TiIr3Cu2Al4 (R3m)

TiIr3Cu2Al4 was derived from TiNi3Cu2Al4 (R3m; itself made from NiAl by substitution) by replacing Ni by Ir.

How was it computed?
We optimised the atoms and lattice with plane-wave r2SCAN in VASP, keeping the symmetry. For comparison we relaxed it with PBEsol (VASP) and the machine-learned potential SevenNet-0.

Computing times, on virtual CPUs of a shared AMD EPYC server
Method | k-points | One run
r2SCAN (VASP) | 9×9×9 | not given
r2SCAN (GPAW) | 9×9×9 | 25 min on 8 CPUs
PBEsol (VASP) | 9×9×9 | not given
SCAN+rVV10 (VASP) | 9×9×9 | not given
SevenNet-0 | n/a | under 1 s on 1 CPU
One run is the wall time to compute the 10-atom cell from scratch, at fixed geometry with those k-points, plus any analysis of its bands, orbitals and charges, which differs between methods.

The density of states is a broadened average over interpolated bands, and can be 20% or more from the value at the Fermi level itself.

Where are the atoms?
The crystal is trigonal (R3m). Its primitive cell in extended XYZ format, in Å:
10
Lattice="-2.1188 3.6698 0 2.1188 3.6698 0 0 -2.4465 -8.7119" pbc="T T T"
Al 0 0 -7.826
Al 0 4.893 -6.12
Al 0 0 -2.609
Al 0 4.893 -0.848
Ti 0 2.447 -4.355
Ir 0 4.893 -8.691
Ir 0 4.893 -3.48
Ir 0 2.447 -1.721
Cu 0 2.447 -7.01
Cu 0 0 -5.255

What is known of its stability?
At 0 K, SevenNet-0 finds no imaginary vibration in a supercell of 40 atoms.

What does the calculation predict?
Formation energy (eV/atom): r2SCAN gives −0.757, PBEsol gives −0.677, SevenNet-0 gives −0.723
Volume per atom (Å³): r2SCAN gives 13.55, PBEsol gives 13.46, SevenNet-0 gives 13.80
Bulk modulus (GPa): SevenNet-0 gives 162
Density of states at E_F (states/eV per atom): r2SCAN gives 0.30, PBEsol gives 0.33

It has no band gap in r2SCAN, and the states at the Fermi level are mainly Ir d and Ti d.